Relaxed structures: AlTaO4

One point defect at a time was put into AlTaO4: Al vacancy; Ta-on-Al antisite. The perfect cell has 36 atoms. Its lattice was held, and the atoms relaxed.

A neutral Al vacancy in AlTaO4 (C2/m), 36-atom cell, spin-polarized, relaxed in r2SCAN (VASP):
35
Lattice="1.9659 -3.7814 -6.1569 -4.1039 1.8907 -6.1576 6.0699 5.6721 0.0007" pbc="T T T"
Ta -1.318 -1.887 -11.018
O -0.912 -0.006 -10.98
O 1.201 0.017 -9.388
O 1.337 3.88 -9.403
O 4.69 3.361 -9.158
Ta 1.062 -0.023 -7.579
Ta 1.177 3.823 -7.565
O 0.904 -1.913 -7.38
O 0.696 1.968 -7.437
Al 4.665 -0.112 -7.327
Al -1.269 1.923 -7.283
O 2.902 0.025 -6.955
O -0.863 0.122 -6.996
O 5.176 1.738 -6.987
O -3.121 1.802 -7.003
O -0.997 3.782 -7.006
O 2.89 3.855 -6.892
O 7.047 1.857 -5.366
O 0.997 0.079 -5.303
O -1.216 1.94 -5.277
O 0.934 3.806 -5.293
O 4.846 -0.011 -5.249
Al -0.816 0.055 -5.119
O 4.972 3.792 -5.076
Al 5.249 1.856 -5.018
Al -0.861 3.796 -5.022
O 3.325 1.923 -4.938
O 3.308 5.676 -4.896
Ta 2.744 3.781 -4.79
Ta 2.778 0.046 -4.73
O -0.673 -0.029 -3.304
O 2.598 3.753 -2.964
O 2.646 0.082 -2.923
Ta 5.255 5.714 -1.498
O 4.665 3.814 -1.259

A neutral Al vacancy in AlTaO4 (C2/m), 36-atom cell, spin-polarized, relaxed in PBEsol (VASP):
35
Lattice="1.9693 -3.7854 -6.1509 -4.1137 1.8927 -6.1524 6.083 5.6781 0.0016" pbc="T T T"
O -0.852 0.002 -11.055
Ta -1.314 -1.901 -10.901
O 1.24 0.016 -9.404
O 1.299 3.787 -9.396
O 4.696 3.748 -9.085
Ta 1.108 -0.029 -7.591
Ta 1.169 3.789 -7.548
O 0.9 -1.894 -7.381
O 0.647 1.919 -7.43
Al 4.726 -0.05 -7.302
Al -1.34 1.942 -7.291
O 2.922 0.049 -6.974
O -0.879 0.119 -6.985
O -3.153 1.824 -7
O 5.202 1.77 -6.981
O -0.985 3.787 -7.023
O 2.891 3.82 -6.887
O 0.988 0.022 -5.325
O 4.868 -0.006 -5.271
O -1.209 1.899 -5.273
O 7.072 1.868 -5.33
O 0.958 3.786 -5.316
Al -0.838 -0.023 -5.065
Al 5.249 1.914 -5.055
Al -0.85 3.788 -5.053
O 4.919 3.784 -5.015
O 3.302 1.894 -4.923
O 3.294 5.675 -4.888
Ta 2.788 0.016 -4.756
Ta 2.79 3.775 -4.785
O -0.706 -0.009 -3.254
O 2.62 3.767 -2.954
O 2.638 0.027 -2.944
Ta 5.228 5.712 -1.426
O 4.739 3.766 -1.308

A neutral Ta-on-Al antisite in AlTaO4 (C2/m), 36-atom cell, relaxed in r2SCAN (VASP):
36
Lattice="1.9659 -3.7814 -6.1569 -4.1039 1.8907 -6.1576 6.0699 5.6721 0.0007" pbc="T T T"
Ta -1.343 -1.894 -11.151
O -0.842 -0.007 -11.075
O 1.279 -0.021 -9.382
O 1.336 3.779 -9.376
O 4.491 3.836 -9.241
Ta 1.178 0.079 -7.573
Ta 1.15 3.8 -7.575
O 0.62 1.941 -7.39
Ta 4.943 3.724 -7.446
Al -1.334 1.944 -7.277
O 0.94 -1.805 -7.224
Al 4.755 -0.081 -7.232
O -0.901 0.067 -7.02
O -3.163 1.92 -7.002
O 2.937 3.7 -6.971
O -0.97 3.776 -7.014
O 2.967 0.081 -6.947
O 5.046 1.758 -6.949
O 7.003 1.852 -5.374
O 0.996 0.079 -5.301
O -1.198 1.9 -5.306
O 1.006 3.766 -5.292
O 4.903 3.771 -5.264
O 4.872 -0.043 -5.214
Al -0.822 0.028 -5.054
Al 5.222 1.828 -4.986
Al -0.823 3.767 -5.022
O 3.284 5.668 -4.946
O 3.314 1.888 -4.837
Ta 2.785 -0.008 -4.71
Ta 2.801 3.775 -4.703
O -0.734 -0.025 -3.283
O 2.638 -0.02 -2.907
O 2.656 3.805 -2.897
Ta 5.054 5.696 -1.5
O 4.725 3.737 -1.206

A neutral Ta-on-Al antisite in AlTaO4 (C2/m), 36-atom cell, relaxed in PBEsol (VASP):
36
Lattice="1.9693 -3.7854 -6.1509 -4.1137 1.8927 -6.1524 6.083 5.6781 0.0016" pbc="T T T"
Ta -1.331 -1.894 -11.133
O -0.863 -0.007 -11.065
O 1.258 0.003 -9.375
O 1.337 3.789 -9.361
O 4.547 3.789 -9.214
Ta 1.115 0.051 -7.566
Ta 1.163 3.797 -7.554
O 0.621 1.954 -7.371
Ta 4.98 3.758 -7.414
O 1.006 -1.856 -7.257
Al -1.333 1.959 -7.286
Al 4.735 -0.078 -7.235
O -0.932 0.088 -7.007
O 5.074 1.773 -6.968
O -3.17 1.867 -6.992
O -0.98 3.783 -7.007
O 2.967 3.752 -6.97
O 2.939 0.087 -6.929
O 7.029 1.853 -5.355
O 0.978 0.058 -5.305
O -1.204 1.912 -5.285
O 1.016 3.774 -5.294
O 4.925 3.78 -5.263
O 4.872 -0.035 -5.222
Al -0.835 0.041 -5.029
Al 5.234 1.83 -4.98
Al -0.825 3.782 -5.024
O 3.3 5.674 -4.926
O 3.322 1.899 -4.848
Ta 2.783 0 -4.744
Ta 2.813 3.782 -4.712
O -0.753 -0.026 -3.254
O 2.642 -0.005 -2.928
O 2.651 3.802 -2.905
Ta 5.088 5.673 -1.461
O 4.726 3.728 -1.191
